Ti4NO (I41md)

The starting structure is a calculated one from the Alexandria database (agm003743767).

Our DFT code relaxed the cell in r2SCAN, with our DFT code's soft PAW datasets, plane waves to 500 eV, Gaussian smearing of 0.1 eV. That geometry also served for the hybrid HSE06 (our DFT code). A copy was also relaxed with PBEsol (our DFT code) and the machine-learned potential SevenNet-0.

Computing times, on virtual CPUs of a shared AMD EPYC server
Method | k-points | One run
r2SCAN (our DFT code) | 7×7×7 | 90 s on 1 CPU
r2SCAN (VASP) | 7×7×7 | not given
PBEsol (our DFT code) | 7×7×7 | 38 s on 1 CPU
r2SCAN (our DFT code, second run) | 7×7×7 | 60 s on 1 CPU
HSE06 (our DFT code) | 7×7×7 | 85 s on 8 CPUs
HISS (our DFT code) | 7×7×7 | 89 s on 8 CPUs
SevenNet-0 | n/a | under 1 s on 1 CPU
PBEsol+DMFT (w2dynamics) | 8×8×8 | not given
One run is the wall time to compute the 12-atom cell from scratch, at fixed geometry with those k-points, plus any analysis of its bands, orbitals and charges, which differs between methods. DMFT's k-points and times are for primitive cells, which can have fewer atoms, and one run covers its bands and all the iterations of its loop.

HSE06 tends to make a metal's bands too wide and its moments too large, so a GGA is often nearer to measurement. The density of states is a broadened average over interpolated bands, and can be 20% or more from the value at the Fermi level itself.

{"space_group": "I41md (No. 109)", "abc_angstrom": [6.985, 6.985, 6.016], "angles": [90, 90, 90], "sites": [["N", "4a", 0, 0, 0.9959], ["O", "4a", 0, 0, 0.4978], ["Ti", "8b", 0.2945, 0, 0.4998], ["Ti", "8b", 0, 0.2059, 0.2443]]}

Formation energy (eV/atom): r2SCAN gives −1.711, PBEsol gives −1.701, SevenNet-0 gives −1.528
Volume per atom (Å³): r2SCAN gives 12.23, PBEsol gives 11.98, SevenNet-0 gives 12.45
Density of states within 0.4 eV of E_F (states/eV per atom): r2SCAN gives 0.53, HSE06 gives 0.39, PBEsol gives 0.55
Highest phonon at Γ (cm⁻¹): PBEsol gives 625, SevenNet-0 gives 466

It has no band gap in r2SCAN, and the states at the Fermi level are mainly Ti d. It has none in HSE06 or HISS either. Dynamical mean-field theory (PBEsol+DMFT in w2dynamics; U = 4.6 eV and J = 0.57 eV on Ti d; a static U of 6 eV on N p and 8 eV on O p) describes the paramagnet at 600 K. Such results depend on U and J, and some true Mott insulators stay metals. The paramagnet is a Fermi liquid. It has a mass enhancement of 1.2 and no large unscreened d moment.

At 0 K, PBEsol finds it unstable against strain.